Relaxed structures: Mn2AlB2

Films of Mn2AlB2 with (100) faces were cut to different thicknesses. Each has the bulk's composition, and bare surfaces. The in-plane lattice was held at the bulk's, and all atoms relaxed.

The (100) surface of Mn2AlB2 (Cmmm), 4.3 Å film, spin-polarized, relaxed in PBEsol (GPAW):
15
Lattice="11.0183 0 0 0 2.8043 0 0 0 15.8715" pbc="T T F"
B 3.212 0 6.454
Al 5.509 0 6.505
B 7.806 0 6.454
Mn 1.688 1.402 6.52
Mn 9.33 1.402 6.52
Al 0 0 7.936
B 2.256 0 7.936
B 8.763 0 7.936
Mn 3.865 1.402 7.936
Mn 7.153 1.402 7.936
B 3.212 0 9.417
Al 5.509 0 9.367
B 7.806 0 9.417
Mn 1.688 1.402 9.351
Mn 9.33 1.402 9.351

The (100) surface of Mn2AlB2 (Cmmm), 5.7 Å film, spin-polarized, relaxed in PBEsol (GPAW):
20
Lattice="11.0183 0 0 0 2.8043 0 0 0 17.3073" pbc="T T F"
B 2.945 0 6.411
B 8.073 0 6.411
Al 5.509 0 6.542
Mn 1.46 1.402 6.597
Mn 9.558 1.402 6.597
Mn 3.775 1.402 7.699
Mn 7.243 1.402 7.699
B 2.187 0 8.001
B 8.832 0 8.001
Al 0 0 8.104
Al 5.509 0 9.203
B 3.322 0 9.307
B 7.696 0 9.307
Mn 1.734 1.402 9.608
Mn 9.284 1.402 9.608
Mn 4.049 1.402 10.71
Mn 6.97 1.402 10.71
Al 0 0 10.766
B 2.564 0 10.896
B 8.454 0 10.896

The (100) surface of Mn2AlB2 (Cmmm), 7.2 Å film, spin-polarized, relaxed in PBEsol (GPAW):
25
Lattice="11.0183 0 0 0 2.8043 0 0 0 18.7431" pbc="T T F"
B 3.211 0 6.438
B 7.807 0 6.438
Al 5.509 0 6.544
Mn 1.661 1.402 6.468
Mn 9.357 1.402 6.468
Al 0 0 7.887
B 2.244 0 7.912
B 8.774 0 7.912
Mn 3.849 1.402 7.894
Mn 7.169 1.402 7.894
B 3.212 0 9.372
Al 5.509 0 9.372
B 7.806 0 9.372
Mn 1.59 1.402 9.372
Mn 9.428 1.402 9.372
B 2.244 0 10.831
B 8.774 0 10.831
Mn 3.849 1.402 10.849
Mn 7.169 1.402 10.849
Al 0 0 10.856
Al 5.509 0 12.199
B 3.211 0 12.305
B 7.807 0 12.305
Mn 1.661 1.402 12.275
Mn 9.357 1.402 12.275

The (100) surface of Mn2AlB2 (Cmmm), 8.6 Å film, spin-polarized, relaxed in PBEsol (GPAW):
30
Lattice="11.0183 0 0 0 2.8043 0 0 0 20.1788" pbc="T T F"
B 3.203 0 6.431
B 7.816 0 6.431
Al 5.509 0 6.526
Mn 1.648 1.402 6.466
Mn 9.371 1.402 6.466
Al 0 0 7.903
B 2.234 0 7.911
B 8.784 0 7.911
Mn 3.847 1.402 7.881
Mn 7.171 1.402 7.881
B 3.222 0 9.353
Al 5.509 0 9.358
B 7.796 0 9.353
Mn 1.597 1.402 9.399
Mn 9.422 1.402 9.399
Al 0 0 10.821
B 2.287 0 10.826
B 8.731 0 10.826
Mn 3.912 1.402 10.78
Mn 7.106 1.402 10.78
B 3.275 0 12.267
Al 5.509 0 12.275
B 7.743 0 12.267
Mn 1.662 1.402 12.298
Mn 9.356 1.402 12.298
Al 0 0 13.653
B 2.306 0 13.748
B 8.712 0 13.748
Mn 3.862 1.402 13.712
Mn 7.157 1.402 13.712
